Crystal record: FeNi21InSi6 (F-43m)

The starting structure is that of Ni22InB6 (F-43m), with the Ni on one of its sites replaced by Fe, and B replaced by Si.

VASP relaxed the atoms and the lattice in PBE, with PBE PAW potentials (Si, Fe_pv, Ni_pv, In_d), a 520 eV cutoff, Gaussian smearing of 0.1 eV and 4×4×4 k-points along the computed cell's own vectors. The spins are collinear and spin–orbit coupling is left out, so no moment has an orbital part. An atom's moment is the part within a sphere round it, so the atoms' moments needn't add up to the cell's. In a test, such moments on V to Ni lay typically 0.2 to 0.4 μB from measured ordered moments.

Computing times, on virtual CPUs of a shared Intel Xeon server
Method | k-points | Work | Runs | Total CPU time
PBE (VASP) | 4×4×4 | 1 cell of 29 atoms, relaxed | 2 | 96 min
A total includes any relaxation, mostly from another method's geometry, and further runs for band edges, spin states, other properties or references, whose cells and meshes can differ.

The PBE formation energy is against the pure elements, each relaxed by the same method, and has no fitted corrections. In a test on known compounds, such values lay typically 0.05 eV per atom from measured enthalpies, and over 0.18 in one case of ten. It doesn't show whether the crystal is stable against other compounds.

Net spin moment of the 29-atom cell: PBE gives 4.16 μB
Formation energy: PBE gives −0.252 eV/atom
Volume: PBE gives 11.92 Å³ per atom

In PBE the state given has parallel spins, and no gap or one of under 0.1 eV. Its spins started with sizes of 3 μB on Fe and 1.5 μB on Ni. The crystal was relaxed from a start with parallel spins. No other order was tried, so the true one is left open. The relaxation kept the symmetry of the atoms and their starting spins. Any distortions of under 0.02 Å were then averaged out.

The crystal is cubic, F-43m (No. 216), with a = 11.142 Å. These and the sites are of the conventional cell, and the computed one has 29 atoms.

Element | Site | Position | Spin moment in PBE (μB)
Si | 24f | 0, 0, 0.2693 | 0.00
Fe | 4c | 1/4, 1/4, 1/4 | 3.22
Ni | 48h | 0.0045, 0.1739, 0.1739 | 0.02
Ni | 4a | 0, 0, 0 | 0.04
Ni | 16e | 0.1247, 0.1247, 0.3753 | 0.19
Ni | 16e | 0.1184, 0.1184, 0.6184 | 0.00
In | 4d | 1/4, 1/4, 3/4 | 0.00